Relaxed structures: InSe

In InSe, one Se atom in 16 was replaced by Be, C or Ir. All runs used one cell of 32 atoms, in which the atoms and the lattice relaxed.

Be substituting for Se in InSe (P63/mmc), 1 in 16, spin-polarized, relaxed in r2SCAN+D3(BJ):
{"group": "P3m1", "cell": {"a": 8.045, "c": 16.896}, "sites": [["Be", "1a", 0, 0, 0.6155], ["In", "1a", 0, 0, 0.1663], ["In", "1a", 0, 0, 0.3306], ["In", "1c", "2/3", "1/3", 0.666], ["In", "1c", "2/3", "1/3", 0.831], ["In", "3d", 0.0009, 0.5005, 0.3341], ["In", "3d", 0.0011, 0.5006, 0.169], ["In", "3d", 0.1675, 0.3351, 0.6638], ["In", "3d", 0.1693, 0.3385, 0.83], ["Se", "1a", 0, 0, 0.9019], ["Se", "1c", "2/3", "1/3", 0.0953], ["Se", "1c", "2/3", "1/3", 0.4075], ["Se", "3d", 0.1648, 0.3296, 0.4085], ["Se", "3d", 0.1674, 0.3347, 0.0934], ["Se", "3d", 0.5005, 0.001, 0.5897], ["Se", "3d", 0.501, 0.002, 0.9067]]}

Be substituting for Se in InSe (P63/mmc), 1 in 16, spin-polarized, relaxed in rVV10:
{"group": "P3m1", "cell": {"a": 8.215, "c": 16.84}, "sites": [["Be", "1a", 0, 0, 0.6058], ["In", "1a", 0, 0, 0.164], ["In", "1a", 0, 0, 0.3317], ["In", "1c", "2/3", "1/3", 0.665], ["In", "1c", "2/3", "1/3", 0.833], ["In", "3d", 0.0011, 0.5006, 0.3362], ["In", "3d", 0.0013, 0.5007, 0.1676], ["In", "3d", 0.1637, 0.3274, 0.6615], ["In", "3d", 0.1676, 0.3352, 0.8315], ["Se", "1a", 0, 0, 0.9078], ["Se", "1c", "2/3", "1/3", 0.0923], ["Se", "1c", "2/3", "1/3", 0.411], ["Se", "3d", 0.1642, 0.3283, 0.4124], ["Se", "3d", 0.1676, 0.3352, 0.09], ["Se", "3d", 0.5002, 0.0004, 0.5878], ["Se", "3d", 0.5006, 0.0012, 0.9095]]}

C substituting for Se in InSe (P63/mmc), 1 in 16, relaxed in r2SCAN+D3(BJ):
{"group": "P3m1", "cell": {"a": 8.02, "c": 16.731}, "sites": [["C", "1a", 0, 0, 0.6291], ["In", "1a", 0, 0, 0.1671], ["In", "1a", 0, 0, 0.3331], ["In", "1c", "2/3", "1/3", 0.6646], ["In", "1c", "2/3", "1/3", 0.8301], ["In", "3d", 0.0003, 0.5001, 0.3352], ["In", "3d", 0.0005, 0.5002, 0.1686], ["In", "3d", 0.152, 0.304, 0.6585], ["In", "3d", 0.166, 0.3321, 0.8274], ["Se", "1a", 0, 0, 0.9051], ["Se", "1c", "2/3", "1/3", 0.093], ["Se", "1c", "2/3", "1/3", 0.4101], ["Se", "3d", 0.0016, 0.5008, 0.9042], ["Se", "3d", 0.0022, 0.5011, 0.5925], ["Se", "3d", 0.1655, 0.3309, 0.4105], ["Se", "3d", 0.1671, 0.3342, 0.0924]]}

C substituting for Se in InSe (P63/mmc), 1 in 16, relaxed in rVV10:
{"group": "P3m1", "cell": {"a": 8.184, "c": 16.735}, "sites": [["C", "1a", 0, 0, 0.6262], ["In", "1a", 0, 0, 0.1657], ["In", "1a", 0, 0, 0.3345], ["In", "1c", "2/3", "1/3", 0.6642], ["In", "1c", "2/3", "1/3", 0.8325], ["In", "3d", 0.0003, 0.5002, 0.3366], ["In", "3d", 0.0006, 0.5003, 0.167], ["In", "3d", 0.151, 0.302, 0.6565], ["In", "3d", 0.1661, 0.3323, 0.8284], ["Se", "1a", 0, 0, 0.908], ["Se", "1c", "2/3", "1/3", 0.0899], ["Se", "1c", "2/3", "1/3", 0.4129], ["Se", "3d", 0.0016, 0.5008, 0.5899], ["Se", "3d", 0.0019, 0.5009, 0.9076], ["Se", "3d", 0.1654, 0.3308, 0.4135], ["Se", "3d", 0.167, 0.334, 0.0892]]}

Ir substituting for Se in InSe (P63/mmc), 1 in 16, spin-polarized, relaxed in r2SCAN+D3(BJ):
{"group": "P3m1", "cell": {"a": 8.066, "c": 16.18}, "sites": [["In", "1a", 0, 0, 0.162], ["In", "1a", 0, 0, 0.3326], ["In", "1c", "2/3", "1/3", 0.6612], ["In", "1c", "2/3", "1/3", 0.8314], ["In", "3d", 0.003, 0.5015, 0.1759], ["In", "3d", 0.0031, 0.5015, 0.3494], ["In", "3d", 0.1423, 0.2846, 0.6496], ["In", "3d", 0.1616, 0.3232, 0.8232], ["Ir", "1a", 0, 0, 0.5448], ["Se", "1a", 0, 0, 0.9104], ["Se", "1c", "2/3", "1/3", 0.1002], ["Se", "1c", "2/3", "1/3", 0.4211], ["Se", "3d", 0.0039, 0.502, 0.5934], ["Se", "3d", 0.0066, 0.5033, 0.9014], ["Se", "3d", 0.1568, 0.3136, 0.4251], ["Se", "3d", 0.1703, 0.3406, 0.0942]]}

Ir substituting for Se in InSe (P63/mmc), 1 in 16, spin-polarized, relaxed in rVV10 (doubtful):
{"group": "P3m1", "cell": {"a": 8.251, "c": 16.265}, "sites": [["In", "1a", 0, 0, 0.1574], ["In", "1a", 0, 0, 0.3303], ["In", "1c", "2/3", "1/3", 0.6619], ["In", "1c", "2/3", "1/3", 0.8346], ["In", "3d", 0.0017, 0.5009, 0.1728], ["In", "3d", 0.0045, 0.5023, 0.3491], ["In", "3d", 0.1428, 0.2856, 0.6501], ["In", "3d", 0.1623, 0.3246, 0.8262], ["Ir", "1a", 0, 0, 0.5451], ["Se", "1a", 0, 0, 0.9137], ["Se", "1c", "2/3", "1/3", 0.0949], ["Se", "1c", "2/3", "1/3", 0.4208], ["Se", "3d", 0.0035, 0.5017, 0.5935], ["Se", "3d", 0.0059, 0.503, 0.9059], ["Se", "3d", 0.1553, 0.3106, 0.426], ["Se", "3d", 0.1705, 0.341, 0.0899]]}
